Crystal record: BiScAlN3 (P3m1)

This crystal was modelled from YScAlN3 (P3m1; itself made from ScN by substitution) by replacing Y by Bi.

Structure relaxed by r2SCAN in the program VASP. Also run on that structure: PBE (GPAW). Relaxed separately: PBEsol (VASP) and the machine-learned potential PET-MAD-S 1.6.

Computing times, on virtual CPUs of a shared server
Method | k-points | One run
r2SCAN (VASP) | 15×15×5 | not given
r2SCAN (GPAW) | 15×15×5 | 9.1 min on 8 CPUs
PBEsol (VASP) | 15×15×5 | not given
PBE (GPAW) | 15×15×5 | 11 min on 2 CPUs
PET-MAD-S 1.6 | n/a | under 1 s on 1 CPU
One run is the wall time to compute the 6-atom cell from scratch, at fixed geometry with those k-points, plus any analysis of its bands, orbitals and charges, which differs between methods.

A machine-learned potential finds that this structure, once disturbed, distorts and gains at least 108 meV per atom. Spin-orbit coupling is left out of the properties listed below, though the crystal holds Bi.

The crystal is trigonal, P3m1 (No. 156), with a = 3.209 Å, c = 8.105 Å. Its sites are N 1b (1/3, 2/3, 0.179), 1a (0, 0, 0.446), 1c (2/3, 1/3, 0.866); Al 1c (2/3, 1/3, 0.322); Sc 1a (0, 0, 0.024); Bi 1b (1/3, 2/3, 0.664). Sc has 6 N at 2.24 to 2.25 Å; Al has 6 N at 2.10 to 2.19 Å; Bi has 6 N at 2.47 to 2.56 Å.

At 0 K, PET-MAD-S 1.6 finds it unstable, with imaginary vibration in a supercell of 24 atoms (down to 39i cm⁻¹).

Method | Band gap (eV) | Formation energy (eV/atom) | Volume per atom (Å³) | Bulk modulus (GPa)
r2SCAN | 0.20 | −0.721 | 12.04 | n/a
PBEsol | 0.00 | −0.723 | 11.89 | n/a
PET-MAD-S 1.6 | n/a | −0.749 | 11.96 | 172
PBE | 0.05 | n/a | n/a | n/a